CrTi6C4Nb (P-6m2)

This crystal was derived from CrTi6C4Si (P-6m2; itself made from Ti3C2Si by substitution) by replacing Si by Nb.

Method
VASP relaxed the cell in PBE, with PBE PAW potentials (C, Ti_sv, Cr_pv, Nb_sv), a 520 eV cutoff, Gaussian smearing of 0.1 eV. That geometry also served for r2SCAN (Quantum ESPRESSO) and PBEsol (Quantum ESPRESSO). A copy was also relaxed with the machine-learned potential PET-OMat-S.

Computing times, on virtual CPUs of a shared server
Method | k-points | One run
PBE (VASP) | 13×13×2 | not given
PBEsol (Quantum ESPRESSO) | 13×13×2 | 9.8 min on 8 CPUs
r2SCAN (Quantum ESPRESSO) | 13×13×2 | 31 min on 16 CPUs
PET-OMat-S | n/a | under 1 s on 1 CPU
One run is the wall time to compute the 12-atom cell from scratch, at fixed geometry with those k-points, plus any analysis of its bands, orbitals and charges, which differs between methods.

The density of states is a broadened average over interpolated bands, and can be 20% or more from the value at the Fermi level itself. The formation energy's elemental references include diamond-cubic C. The spins were started parallel, and another order may lie lower. A review of the runs doubts the spin moment per atom and density of states from PBEsol (Quantum ESPRESSO), as the run may have ended in a false, metastable or unconverged electronic or spin state.

Structure
The crystal is hexagonal (P-6m2). Its primitive cell in POSCAR format:
CrTi6C4Nb
1.0
3.0348 0 0
-1.5174 2.6283 0
0 0 19.0544
C Nb Ti Cr
4 1 6 1
Direct
0.3333 0.6667 0.1736
0.6667 0.3333 0.6904
0.3333 0.6667 0.8264
0.6667 0.3333 0.3096
0 0 0.5
0.6667 0.3333 0.1139
0.3333 0.6667 0.6315
0.3333 0.6667 0.3685
0.6667 0.3333 0.8861
0 0 0.2414
0 0 0.7586
0 0 0

Properties
Property | Method and value
Formation energy (eV/atom) | PBE gives −0.554, PET-OMat-S gives −0.549
Spin moment per atom (μB) | PBE gives 0.18, r2SCAN gives 0.19, PBEsol gives 0.00
Volume per atom (Å³) | PBE gives 12.67, PET-OMat-S gives 12.60
Bulk modulus (GPa) | PET-OMat-S gives 184
Density of states within 0.4 eV of E_F (states/eV per atom) | PBE gives 0.59, r2SCAN gives 0.47, PBEsol gives 0.76

It has no band gap in PBE.

Stability
At 0 K, PET-OMat-S finds no imaginary vibration in a supercell of 48 atoms.